Relaxed structures from a DFT study of interstitial W in ZrO2 (Pca21)

They can include metastable forms and reference structures, such as a clean host or a free molecule. Learned potentials proposed many of the starting structures, and made any amorphous part.

A periodic cell (O64WZr32, charge +4, atomic moments summing to 1.8 μB), relaxed in r2SCAN:
97
Lattice="10.5722 0 0 5.2861 -10.1442 0 5.2861 0 -10.1948" pbc="T T T"
Zr 10.733 -8.932 -10.132
Zr 7.999 -1.466 -10.094
Zr 13.531 -1.236 -10.132
Zr 16.704 -8.887 -10.011
W 14.054 -8.799 -9.936
O 15.17 -10.049 -8.98
O 12.597 -9.922 -9.012
O 12.015 -5.192 -8.887
O 17.318 -5.158 -8.885
O 14.666 -4.914 -8.915
O 9.399 -4.837 -8.895
O 15.127 -0.071 -8.901
O 17.857 -10.082 -8.821
O 6.271 -2.604 -8.688
O 13.961 -7.374 -8.565
O 8.738 -7.314 -8.536
O 11.42 -2.75 -8.503
O 14.092 -2.333 -8.4
O 8.771 -2.232 -8.369
O 11.35 -7.874 -8.309
O 16.748 -7.809 -8.253
Zr 10.386 -6.245 -7.65
Zr 15.723 -6.198 -7.626
Zr 7.804 -3.873 -7.617
Zr 13.045 -3.86 -7.607
Zr 5.182 -1.366 -7.47
Zr 10.502 -1.292 -7.491
Zr 18.51 -8.732 -7.315
Zr 13.004 -8.727 -7.219
O 14.362 -10.052 -6.377
O 14.422 -4.916 -6.356
O 6.439 -0.071 -6.369
O 9.105 -10.088 -6.288
O 11.751 -5.252 -6.341
O 6.466 -5.235 -6.331
O 9.101 -4.928 -6.329
O 11.734 -0.085 -6.341
O 14.811 -7.46 -6.105
O 9.566 -7.473 -6.037
O 12.319 -2.785 -5.961
O 6.982 -2.735 -6.027
O 9.714 -2.294 -5.856
O 4.407 -2.321 -5.81
O 17.6 -7.86 -5.674
O 12.237 -7.822 -5.619
Zr 15.894 -8.958 -5.106
Zr 10.673 -3.921 -5.061
Zr 8.012 -1.214 -5.094
Zr 13.286 -1.244 -5.053
Zr 10.586 -8.99 -5.008
Zr 8.056 -6.218 -5.006
Zr 13.352 -6.194 -5.042
Zr 5.407 -3.905 -5.035
O 9.251 -9.988 -3.753
O 14.566 -9.977 -3.827
O 11.941 -5.292 -3.795
O 6.681 -5.228 -3.783
O 9.338 -4.936 -3.789
O 14.598 -4.907 -3.816
O 6.624 -0.221 -3.824
O 11.889 -0.211 -3.84
O 13.971 -7.309 -3.371
O 11.295 -2.852 -3.367
O 8.632 -2.216 -3.359
O 5.948 -7.959 -3.265
O 8.652 -7.316 -3.289
O 5.994 -2.845 -3.288
O 3.358 -2.23 -3.302
O 11.225 -8.018 -3.208
Zr 7.654 -9.01 -2.673
Zr 13.063 -9.001 -2.608
Zr 13.022 -3.907 -2.6
Zr 5.107 -6.265 -2.522
Zr 10.426 -6.316 -2.513
Zr 7.766 -3.833 -2.544
Zr 5.096 -1.184 -2.495
Zr 10.391 -1.173 -2.541
O 8.932 -10.042 -1.258
O 6.517 -5.222 -1.266
O 9.184 -4.87 -1.289
O 3.881 -4.832 -1.286
O 14.414 -9.927 -1.227
O 11.782 -5.278 -1.248
O 6.551 -0.205 -1.219
O 1.13 -0.135 -1.248
O 12.674 -7.785 -0.911
O 12.438 -2.919 -0.891
O 9.855 -2.255 -0.838
O 7.325 -7.873 -0.742
O 4.674 -7.195 -0.715
O 7.243 -2.873 -0.743
O 4.517 -2.19 -0.735
O 9.888 -7.355 -0.639
Zr 13.459 -6.137 -0.009
Zr 8.052 -5.972 -0.035
Zr 10.752 -3.89 -0.037
Zr 5.472 -3.821 -0.018

A periodic cell (O64WZr32, charge +2), relaxed in r2SCAN:
97
Lattice="10.5722 0 0 5.2861 -10.1442 0 5.2861 0 -10.1948" pbc="T T T"
Zr 16.164 -8.994 -10.174
Zr 10.723 -3.863 -10.157
Zr 16.033 -3.867 -10.191
Zr 13.414 -1.204 -10.17
Zr 10.602 -8.863 -10.137
Zr 8.131 -1.359 -10.098
W 13.372 -8.818 -10.041
O 14.717 -9.992 -8.854
O 12.006 -5.211 -8.891
O 17.283 -5.227 -8.895
O 9.36 -4.91 -8.907
O 14.651 -4.888 -8.907
O 12.071 -0.17 -8.878
O 6.885 -0.053 -8.861
O 19.988 -9.986 -8.848
O 13.957 -7.387 -8.593
O 11.407 -7.857 -8.466
O 8.726 -7.342 -8.484
O 16.645 -7.905 -8.429
O 6.103 -2.78 -8.443
O 11.336 -2.85 -8.366
O 8.739 -2.281 -8.36
O 13.985 -2.217 -8.36
Zr 15.708 -6.271 -7.672
Zr 18.386 -8.945 -7.605
Zr 10.425 -6.258 -7.644
Zr 7.777 -3.918 -7.618
Zr 13.071 -3.863 -7.604
Zr 5.146 -1.195 -7.592
Zr 10.458 -1.217 -7.58
Zr 13.105 -8.94 -7.363
O 6.47 -5.275 -6.368
O 11.789 -5.256 -6.352
O 9.139 -4.905 -6.359
O 14.447 -4.918 -6.359
O 14.432 -10.064 -6.28
O 9.126 -9.982 -6.305
O 6.482 -0.154 -6.309
O 11.791 -0.191 -6.326
O 14.99 -7.417 -6.035
O 17.736 -7.921 -5.876
O 9.802 -7.317 -5.922
O 12.396 -7.883 -5.759
O 7.213 -2.887 -5.836
O 12.515 -2.888 -5.807
O 4.572 -2.219 -5.841
O 9.86 -2.237 -5.804
Zr 16.003 -8.971 -5.113
Zr 8.077 -6.252 -5.116
Zr 13.38 -6.228 -5.075
Zr 5.447 -3.901 -5.087
Zr 10.733 -3.903 -5.077
Zr 13.377 -1.21 -5.058
Zr 10.675 -8.942 -5.04
Zr 8.087 -1.244 -5.013
O 9.351 -9.976 -3.756
O 14.673 -9.962 -3.772
O 11.998 -5.272 -3.796
O 6.733 -5.232 -3.813
O 9.361 -4.89 -3.809
O 14.667 -4.907 -3.808
O 6.725 -0.167 -3.791
O 11.996 -0.192 -3.771
O 6.025 -7.89 -3.435
O 8.703 -7.287 -3.409
O 11.285 -7.949 -3.256
O 13.974 -7.29 -3.349
O 11.301 -2.856 -3.281
O 6.057 -2.819 -3.323
O 3.402 -2.229 -3.284
O 8.702 -2.174 -3.226
Zr 13.081 -8.952 -2.555
Zr 7.746 -8.895 -2.65
Zr 10.398 -6.27 -2.554
Zr 7.767 -3.857 -2.56
Zr 13.053 -3.896 -2.563
Zr 5.147 -6.27 -2.527
Zr 5.155 -1.192 -2.535
Zr 10.451 -1.166 -2.506
O 6.46 -5.124 -1.284
O 3.83 -4.869 -1.26
O 9.176 -4.845 -1.284
O 6.556 -0.224 -1.252
O 9.174 -9.973 -1.169
O 14.447 -9.947 -1.235
O 11.745 -5.279 -1.242
O 6.647 -10.105 -1.145
O 6.942 -7.594 -1.022
O 12.438 -7.895 -0.799
O 9.581 -7.431 -0.81
O 4.44 -7.26 -0.816
O 12.476 -2.887 -0.795
O 7.265 -2.876 -0.702
O 4.595 -2.217 -0.749
O 9.925 -2.142 -0.701
Zr 13.351 -6.226 -0.014
Zr 8.043 -6.041 -0.043

A periodic cell (O64WZr32), relaxed in r2SCAN:
97
Lattice="10.5722 0 0 5.2861 -10.1442 0 5.2861 0 -10.1948" pbc="T T T"
Zr 10.765 -8.939 -10.167
Zr 13.298 -6.109 -10.193
Zr 10.703 -3.879 -10.179
Zr 8.092 -1.332 -10.181
Zr 16.252 -8.99 -10.143
W 13.715 -8.699 -9.987
O 12.274 -10.137 -8.981
O 14.857 -10.072 -8.921
O 20.064 -10.005 -8.892
O 11.943 -5.245 -8.879
O 17.253 -5.235 -8.906
O 9.323 -4.877 -8.908
O 14.628 -4.838 -8.902
O 12.167 -0.174 -8.872
O 6.073 -2.782 -8.476
O 16.626 -7.924 -8.368
O 8.626 -7.259 -8.386
O 13.924 -7.266 -8.417
O 11.312 -2.868 -8.386
O 8.682 -2.254 -8.376
O 11.227 -7.934 -8.292
O 13.947 -2.213 -8.344
Zr 15.688 -6.251 -7.664
Zr 18.4 -8.941 -7.6
Zr 10.374 -6.245 -7.632
Zr 7.756 -3.906 -7.641
Zr 13.039 -3.882 -7.622
Zr 5.106 -1.243 -7.589
Zr 10.446 -1.224 -7.605
Zr 12.996 -8.905 -7.435
O 14.408 -10.019 -6.353
O 6.47 -5.276 -6.356
O 9.113 -4.894 -6.351
O 14.428 -4.9 -6.359
O 6.444 -0.173 -6.352
O 11.781 -0.199 -6.357
O 9.116 -9.99 -6.332
O 11.776 -5.274 -6.347
O 15.061 -7.334 -5.925
O 7.168 -2.877 -5.86
O 7.184 -7.961 -5.831
O 9.808 -7.287 -5.844
O 12.474 -2.897 -5.825
O 4.542 -2.239 -5.839
O 9.835 -2.231 -5.81
O 12.421 -7.928 -5.659
Zr 15.989 -8.981 -5.134
Zr 8.065 -6.277 -5.085
Zr 13.382 -6.246 -5.066
Zr 5.43 -3.92 -5.072
Zr 10.706 -3.919 -5.078
Zr 8.06 -1.216 -5.083
Zr 13.345 -1.215 -5.08
Zr 10.658 -8.959 -5.041
O 9.328 -10.014 -3.815
O 14.612 -9.972 -3.829
O 6.71 -5.268 -3.797
O 11.974 -5.298 -3.806
O 9.333 -4.916 -3.813
O 14.651 -4.932 -3.805
O 6.682 -0.212 -3.824
O 11.949 -0.238 -3.83
O 5.946 -7.959 -3.397
O 8.664 -7.329 -3.349
O 13.933 -7.277 -3.269
O 5.998 -2.872 -3.3
O 11.26 -2.909 -3.284
O 3.354 -2.258 -3.311
O 8.618 -2.2 -3.285
O 11.245 -8.009 -3.207
Zr 7.699 -8.982 -2.574
Zr 13.062 -8.988 -2.578
Zr 13.034 -3.932 -2.57
Zr 10.403 -1.186 -2.561
Zr 5.147 -6.311 -2.505
Zr 10.364 -6.3 -2.544
Zr 7.749 -3.875 -2.54
Zr 5.111 -1.201 -2.55
O 9.094 -10.05 -1.288
O 14.437 -9.944 -1.264
O 11.753 -5.31 -1.26
O 6.439 -5.145 -1.277
O 3.821 -4.901 -1.268
O 9.158 -4.874 -1.292
O 6.559 -0.259 -1.274
O 1.147 -0.2 -1.279
O 7.054 -7.657 -1.068
O 12.565 -7.922 -0.793
O 12.465 -2.931 -0.8
O 4.572 -2.242 -0.77
O 9.862 -2.211 -0.75
O 9.775 -7.338 -0.728
O 4.567 -7.24 -0.68
O 7.24 -2.89 -0.697
Zr 13.365 -6.244 -0.006
Zr 10.721 -3.905 -0.038
Zr 8.144 -1.204 -0.005

A periodic cell (O64WZr32, charge +6), relaxed in r2SCAN:
97
Lattice="10.5722 0 0 5.2861 -10.1442 0 5.2861 0 -10.1948" pbc="T T T"
Zr 13.412 -1.221 -10.157
O 19.419 -9.539 -8.995
O 14.419 -9.912 -8.895
O 17.33 -5.343 -8.891
O 12.011 -5.216 -8.934
O 9.336 -4.891 -8.932
O 14.643 -4.811 -8.938
O 11.723 -0.3 -8.915
O 5.812 -0.125 -8.825
O 16.45 -7.853 -8.569
O 11.383 -7.843 -8.452
O 13.922 -7.145 -8.459
O 6.09 -3.014 -8.503
O 8.599 -2.241 -8.501
O 11.264 -2.903 -8.363
O 14.048 -2.111 -8.323
O 8.793 -7.37 -8.203
W 10.01 -8.939 -7.673
Zr 15.67 -6.144 -7.695
Zr 10.493 -6.005 -7.675
Zr 7.806 -3.948 -7.682
Zr 13.053 -3.808 -7.662
Zr 17.737 -8.992 -7.617
Zr 10.231 -1.242 -7.631
Zr 5.349 -1.634 -7.365
Zr 13.315 -8.676 -7.324
O 8.89 -10.003 -6.547
O 11.366 -9.84 -6.513
O 9.155 -5.01 -6.355
O 14.467 -4.881 -6.354
O 14.2 -10.143 -6.255
O 6.513 -5.177 -6.348
O 11.818 -5.213 -6.348
O 11.503 -0.125 -6.288
O 9.949 -7.578 -6.194
O 14.932 -7.526 -6.177
O 6.945 -2.574 -6.143
O 17.599 -7.862 -5.864
O 12.431 -2.827 -5.887
O 9.688 -2.396 -5.909
O 12.449 -7.815 -5.669
O 4.457 -2.246 -5.677
Zr 8.059 -6.284 -5.115
Zr 13.432 -6.192 -5.054
Zr 10.751 -3.897 -5.059
Zr 5.461 -3.932 -5.04
Zr 13.28 -1.241 -5.029
Zr 15.892 -8.867 -4.882
Zr 8.123 -1.358 -4.905
Zr 10.76 -8.735 -4.673
O 9.416 -10.074 -3.877
O 6.782 -0.103 -3.865
O 6.773 -5.281 -3.82
O 12.059 -5.274 -3.794
O 9.364 -4.96 -3.816
O 14.71 -4.924 -3.778
O 12.054 -0.139 -3.77
O 14.723 -10.112 -3.717
O 9.031 -7.516 -3.671
O 14.246 -7.476 -3.527
O 11.397 -2.875 -3.359
O 6.222 -2.801 -3.439
O 6.216 -7.882 -3.272
O 8.808 -2.328 -3.268
O 3.416 -2.232 -3.259
O 11.545 -7.861 -3.07
Zr 7.915 -8.978 -2.606
Zr 5.21 -1.226 -2.602
Zr 13.206 -8.999 -2.476
Zr 5.183 -6.255 -2.51
Zr 10.46 -6.208 -2.506
Zr 7.825 -3.933 -2.508
Zr 13.123 -3.902 -2.52
Zr 10.53 -1.286 -2.472
O 9.259 -9.991 -1.33
O 6.542 -5.244 -1.268
O 3.895 -4.937 -1.252
O 9.208 -4.912 -1.279
O 6.611 -0.237 -1.307
O 14.574 -10.024 -1.218
O 11.857 -5.309 -1.249
O 1.392 -0.232 -1.249
O 7.237 -7.916 -0.851
O 9.789 -7.329 -0.873
O 4.528 -7.321 -0.812
O 12.477 -2.869 -0.807
O 4.579 -2.223 -0.81
O 12.54 -8.015 -0.682
O 7.22 -2.874 -0.727
O 9.835 -2.253 -0.735
Zr 5.575 -8.955 -0.27
Zr 10.709 -9.012 -0.109
Zr 10.772 -3.919 -0.057
Zr 2.923 -1.249 -0.085
Zr 13.368 -6.31 -0.01
Zr 8.12 -6.24 -0.025
Zr 5.476 -3.876 -0.008

A periodic cell (O64WZr32, charge +1, atomic moments summing to 0.9 μB), relaxed in r2SCAN:
97
Lattice="10.5722 0 0 5.2861 -10.1442 0 5.2861 0 -10.1948" pbc="T T T"
Zr 10.714 -8.918 -10.164
Zr 10.72 -3.865 -10.177
Zr 8.111 -1.336 -10.156
Zr 13.431 -1.202 -10.186
Zr 16.267 -8.982 -10.148
W 13.665 -8.691 -9.968
O 12.267 -10.13 -8.965
O 14.841 -10.032 -8.896
O 20.055 -9.993 -8.874
O 11.975 -5.223 -8.89
O 17.276 -5.22 -8.904
O 9.35 -4.877 -8.908
O 14.647 -4.842 -8.908
O 12.164 -0.162 -8.869
O 6.094 -2.765 -8.47
O 16.635 -7.906 -8.378
O 8.656 -7.269 -8.41
O 13.898 -7.266 -8.43
O 11.328 -2.852 -8.388
O 8.708 -2.25 -8.383
O 11.275 -7.91 -8.348
O 13.967 -2.209 -8.347
Zr 15.702 -6.243 -7.662
Zr 18.41 -8.931 -7.595
Zr 10.401 -6.245 -7.639
Zr 7.776 -3.899 -7.636
Zr 13.054 -3.872 -7.62
Zr 5.124 -1.225 -7.587
Zr 10.463 -1.216 -7.597
Zr 13.031 -8.921 -7.384
O 6.48 -5.27 -6.362
O 9.126 -4.89 -6.353
O 14.441 -4.894 -6.361
O 11.788 -0.184 -6.351
O 9.126 -9.982 -6.32
O 14.424 -10.028 -6.32
O 11.785 -5.259 -6.35
O 6.459 -0.164 -6.34
O 9.808 -7.291 -5.865
O 15.052 -7.343 -5.948
O 7.186 -2.872 -5.855
O 7.186 -7.947 -5.828
O 12.487 -2.885 -5.827
O 4.555 -2.225 -5.838
O 9.846 -2.23 -5.817
O 12.414 -7.901 -5.682
Zr 15.991 -8.969 -5.129
Zr 8.077 -6.259 -5.095
Zr 13.386 -6.227 -5.071
Zr 5.443 -3.908 -5.083
Zr 10.717 -3.907 -5.079
Zr 8.076 -1.222 -5.057
Zr 13.361 -1.212 -5.082
Zr 10.671 -8.946 -5.041
O 9.331 -9.987 -3.793
O 14.639 -9.961 -3.803
O 11.983 -5.282 -3.802
O 6.717 -5.248 -3.807
O 9.348 -4.906 -3.812
O 14.655 -4.907 -3.809
O 6.697 -0.19 -3.816
O 11.97 -0.212 -3.831
O 5.978 -7.932 -3.393
O 8.671 -7.304 -3.346
O 13.951 -7.269 -3.293
O 11.28 -2.881 -3.286
O 6.017 -2.847 -3.308
O 3.37 -2.229 -3.298
O 8.648 -2.186 -3.269
O 11.258 -7.983 -3.218
Zr 7.706 -8.959 -2.646
Zr 13.075 -8.969 -2.573
Zr 7.76 -3.861 -2.554
Zr 13.046 -3.909 -2.573
Zr 5.142 -6.278 -2.521
Zr 10.391 -6.28 -2.542
Zr 5.131 -1.19 -2.547
Zr 10.428 -1.169 -2.536
O 9.085 -9.995 -1.256
O 11.763 -5.284 -1.254
O 6.464 -5.15 -1.281
O 3.839 -4.875 -1.27
O 9.176 -4.842 -1.294
O 6.56 -0.243 -1.272
O 1.189 -0.116 -1.27
O 14.436 -9.934 -1.245
O 7.062 -7.68 -1.022
O 12.553 -7.898 -0.8
O 12.479 -2.902 -0.801
O 4.59 -2.213 -0.763
O 9.752 -7.333 -0.715
O 4.556 -7.233 -0.721
O 7.253 -2.882 -0.705
O 9.89 -2.177 -0.732
Zr 13.377 -6.224 -0.006
Zr 8.043 -6.05 -0.019
Zr 10.742 -3.878 -0.02

A periodic cell (O64WZr32, charge +3, atomic moments summing to 0.9 μB), relaxed in r2SCAN:
97
Lattice="10.5722 0 0 5.2861 -10.1442 0 5.2861 0 -10.1948" pbc="T T T"
Zr 10.643 -8.954 -10.171
Zr 16.418 -8.955 -10.167
Zr 8.098 -1.331 -10.188
Zr 13.445 -1.237 -10.188
W 13.788 -8.689 -9.87
O 12.336 -10.059 -9.022
O 14.946 -10.025 -8.974
O 20.099 -10.037 -8.853
O 12.001 -5.232 -8.905
O 17.299 -5.202 -8.909
O 9.368 -4.858 -8.917
O 14.651 -4.864 -8.924
O 12.234 -0.115 -8.888
O 6.097 -2.754 -8.488
O 16.662 -7.897 -8.365
O 8.666 -7.274 -8.432
O 13.899 -7.315 -8.432
O 11.322 -2.85 -8.416
O 8.686 -2.204 -8.395
O 13.96 -2.239 -8.357
O 11.25 -7.922 -8.312
Zr 15.74 -6.233 -7.658
Zr 10.385 -6.239 -7.641
Zr 7.789 -3.872 -7.641
Zr 13.038 -3.878 -7.612
Zr 10.464 -1.23 -7.6
Zr 18.429 -8.913 -7.546
Zr 5.09 -1.285 -7.539
Zr 12.909 -8.873 -7.338
O 14.382 -10.004 -6.379
O 6.493 -5.275 -6.37
O 11.782 -5.273 -6.357
O 9.122 -4.894 -6.359
O 14.449 -4.892 -6.384
O 11.756 -0.172 -6.367
O 9.099 -10.009 -6.291
O 6.418 -0.156 -6.347
O 9.776 -7.31 -5.864
O 15.045 -7.324 -5.946
O 7.143 -2.853 -5.879
O 7.174 -7.96 -5.773
O 12.447 -2.889 -5.845
O 4.508 -2.247 -5.809
O 9.814 -2.232 -5.847
O 12.384 -7.912 -5.608
Zr 15.96 -8.964 -5.14
Zr 8.072 -6.257 -5.084
Zr 13.383 -6.212 -5.08
Zr 5.436 -3.921 -5.093
Zr 10.694 -3.911 -5.09
Zr 8.062 -1.212 -5.09
Zr 13.32 -1.235 -5.075
Zr 10.624 -8.958 -5.01
O 11.928 -0.22 -3.855
O 9.282 -9.988 -3.77
O 14.612 -9.96 -3.83
O 6.682 -5.251 -3.823
O 11.952 -5.298 -3.81
O 9.327 -4.915 -3.822
O 14.612 -4.889 -3.83
O 6.666 -0.206 -3.829
O 5.974 -7.95 -3.317
O 8.644 -7.286 -3.272
O 13.948 -7.264 -3.306
O 5.995 -2.866 -3.293
O 11.273 -2.885 -3.304
O 3.346 -2.209 -3.267
O 8.637 -2.188 -3.301
O 11.224 -8.016 -3.163
Zr 7.685 -8.996 -2.698
Zr 13.078 -8.98 -2.615
Zr 5.114 -6.261 -2.551
Zr 10.414 -6.271 -2.554
Zr 7.757 -3.857 -2.592
Zr 13.031 -3.912 -2.59
Zr 10.411 -1.179 -2.551
Zr 5.126 -1.202 -2.548
O 11.79 -5.29 -1.26
O 6.526 -5.226 -1.29
O 3.878 -4.855 -1.285
O 9.213 -4.811 -1.317
O 6.575 -0.25 -1.275
O 1.176 -0.121 -1.288
O 9.056 -9.905 -1.244
O 14.425 -9.931 -1.246
O 12.619 -7.881 -0.82
O 7.183 -7.838 -0.792
O 12.49 -2.907 -0.81
O 4.625 -7.219 -0.719
O 7.262 -2.922 -0.717
O 4.599 -2.173 -0.745
O 9.895 -2.179 -0.746
O 9.789 -7.288 -0.595
Zr 13.416 -6.19 -0.004
Zr 8.099 -5.944 -0.047
Zr 5.451 -3.862 -0.014
Zr 10.772 -3.868 -0.029

A periodic cell (O64WZr32, charge +3, atomic moments summing to 2.8 μB), relaxed in r2SCAN:
97
Lattice="10.5722 0 0 5.2861 -10.1442 0 5.2861 0 -10.1948" pbc="T T T"
Zr 13.473 -1.236 -10.156
Zr 10.687 -8.92 -10.146
Zr 8.047 -1.434 -10.099
Zr 16.554 -8.912 -10.045
W 13.933 -8.752 -9.978
O 15.065 -10.106 -9.02
O 12.493 -9.937 -9.044
O 11.991 -5.203 -8.891
O 17.29 -5.18 -8.896
O 9.366 -4.85 -8.904
O 14.654 -4.867 -8.914
O 20.243 -10.087 -8.847
O 12.389 -0.044 -8.82
O 6.206 -2.642 -8.62
O 8.709 -7.302 -8.507
O 13.926 -7.287 -8.512
O 11.379 -2.802 -8.452
O 14.029 -2.278 -8.373
O 8.736 -2.237 -8.351
O 11.322 -7.877 -8.317
O 16.715 -7.85 -8.29
Zr 10.384 -6.24 -7.645
Zr 15.705 -6.211 -7.645
Zr 7.784 -3.889 -7.621
Zr 13.043 -3.869 -7.608
Zr 10.499 -1.23 -7.576
Zr 5.138 -1.311 -7.51
Zr 18.499 -8.826 -7.427
Zr 13.014 -8.75 -7.281
O 14.387 -10.026 -6.394
O 14.434 -4.908 -6.36
O 6.455 -0.101 -6.387
O 9.111 -10.058 -6.279
O 6.468 -5.262 -6.343
O 11.757 -5.267 -6.347
O 9.107 -4.91 -6.34
O 11.759 -0.145 -6.334
O 9.66 -7.413 -5.98
O 14.895 -7.422 -6.049
O 12.42 -2.87 -5.869
O 7.08 -2.808 -5.941
O 4.482 -2.276 -5.813
O 9.793 -2.242 -5.842
O 7.103 -7.917 -5.737
O 12.312 -7.866 -5.627
Zr 15.934 -8.969 -5.125
Zr 13.36 -6.199 -5.051
Zr 5.423 -3.908 -5.05
Zr 10.681 -3.901 -5.074
Zr 8.047 -1.211 -5.105
Zr 13.306 -1.241 -5.053
Zr 10.611 -8.986 -5.022
Zr 8.06 -6.245 -5.045
O 9.27 -9.985 -3.768
O 14.582 -9.964 -3.832
O 11.945 -5.291 -3.802
O 6.687 -5.24 -3.798
O 9.333 -4.928 -3.806
O 14.609 -4.908 -3.82
O 6.643 -0.222 -3.833
O 11.906 -0.224 -3.832
O 5.943 -7.947 -3.33
O 8.643 -7.308 -3.3
O 13.944 -7.286 -3.334
O 5.984 -2.861 -3.278
O 11.271 -2.871 -3.319
O 3.352 -2.235 -3.3
O 8.624 -2.204 -3.336
O 11.224 -8.011 -3.215
Zr 7.653 -9 -2.663
Zr 13.053 -8.992 -2.611
Zr 13.02 -3.908 -2.594
Zr 7.756 -3.845 -2.558
Zr 5.111 -6.269 -2.534
Zr 10.407 -6.3 -2.54
Zr 5.091 -1.188 -2.509
Zr 10.386 -1.172 -2.543
O 8.908 -10.086 -1.294
O 11.768 -5.284 -1.256
O 6.493 -5.203 -1.276
O 3.859 -4.851 -1.287
O 9.172 -4.87 -1.292
O 1.092 -0.107 -1.26
O 14.384 -9.931 -1.228
O 6.532 -0.218 -1.235
O 12.629 -7.83 -0.869
O 12.456 -2.917 -0.854
O 7.201 -7.794 -0.835
O 9.856 -2.224 -0.794
O 9.853 -7.363 -0.678
O 4.623 -7.207 -0.729
O 7.239 -2.883 -0.73
O 4.537 -2.217 -0.742
Zr 13.42 -6.161 -0.015
Zr 8.036 -6.001 -0.025
Zr 10.742 -3.886 -0.04
Zr 5.453 -3.849 -0.01

A periodic cell (O64WZr32, charge +5, atomic moments summing to 0.9 μB), relaxed in r2SCAN:
97
Lattice="10.5722 0 0 5.2861 -10.1442 0 5.2861 0 -10.1948" pbc="T T T"
Zr 18.742 -6.13 -10.179
Zr 10.726 -8.931 -10.129
Zr 13.553 -1.28 -10.117
Zr 16.82 -8.907 -9.959
W 14.103 -8.837 -10.006
Zr 7.973 -1.545 -10.03
O 12.686 -9.855 -9.079
O 15.233 -10.054 -9.007
O 12.02 -5.156 -8.853
O 14.68 -5.02 -8.91
O 9.42 -4.858 -8.868
O 15.238 -0.173 -8.943
O 17.982 -10.066 -8.801
O 17.332 -5.136 -8.848
O 6.357 -2.552 -8.737
O 13.969 -7.486 -8.632
O 11.514 -2.659 -8.6
O 8.753 -7.344 -8.545
O 14.216 -2.46 -8.503
O 8.849 -2.288 -8.387
O 11.374 -7.856 -8.326
O 16.76 -7.798 -8.233
Zr 10.381 -6.265 -7.624
Zr 15.736 -6.206 -7.587
Zr 7.814 -3.875 -7.58
Zr 13.052 -3.834 -7.583
Zr 5.203 -1.409 -7.438
Zr 10.544 -1.339 -7.437
Zr 13.013 -8.704 -7.175
Zr 18.509 -8.694 -7.246
O 14.355 -10.077 -6.388
O 6.435 -0.041 -6.392
O 11.719 -0.015 -6.358
O 9.106 -10.119 -6.288
O 6.441 -5.196 -6.305
O 11.728 -5.196 -6.317
O 9.073 -4.957 -6.302
O 14.389 -4.952 -6.344
O 14.716 -7.494 -6.149
O 6.862 -2.662 -6.103
O 12.17 -2.648 -6.099
O 9.5 -7.506 -6.042
O 9.611 -2.353 -5.894
O 14.842 -2.407 -5.885
O 12.158 -7.768 -5.654
O 17.521 -7.797 -5.663
Zr 15.848 -8.949 -5.105
Zr 7.983 -1.217 -5.104
Zr 10.567 -8.998 -4.999
Zr 8.03 -6.211 -4.961
Zr 13.316 -6.188 -5.018
Zr 5.365 -3.894 -5.022
Zr 10.637 -3.912 -5.043
Zr 13.254 -1.242 -5.05
O 11.85 -0.192 -3.868
O 14.53 -9.982 -3.832
O 11.921 -5.282 -3.766
O 6.659 -5.215 -3.756
O 9.336 -4.935 -3.761
O 14.575 -4.905 -3.803
O 6.596 -0.216 -3.837
O 9.22 -9.984 -3.734
O 13.964 -7.325 -3.398
O 11.323 -2.808 -3.433
O 8.629 -2.24 -3.406
O 5.922 -7.942 -3.273
O 8.643 -7.314 -3.275
O 5.997 -2.82 -3.333
O 3.365 -2.246 -3.346
O 11.219 -8.006 -3.228
Zr 7.597 -8.992 -2.689
Zr 13.042 -9.005 -2.602
Zr 13.003 -3.894 -2.586
Zr 10.37 -1.165 -2.551
Zr 5.079 -6.254 -2.504
Zr 10.43 -6.314 -2.496
Zr 7.769 -3.83 -2.528
Zr 5.094 -1.2 -2.502
O 9.14 -4.927 -1.258
O 3.851 -4.828 -1.27
O 1.094 -0.096 -1.286
O 8.886 -10.036 -1.23
O 14.379 -9.953 -1.222
O 11.744 -5.267 -1.21
O 6.482 -5.209 -1.235
O 6.507 -0.187 -1.225
O 12.68 -7.762 -0.928
O 12.378 -2.894 -0.928
O 9.819 -2.311 -0.91
O 7.339 -7.876 -0.762
O 7.203 -2.842 -0.803
O 4.459 -2.203 -0.769
O 9.939 -7.473 -0.653
O 4.663 -7.197 -0.718
Zr 7.988 -5.998 -0.002
Zr 10.717 -3.887 0
Zr 5.46 -3.795 -0.001
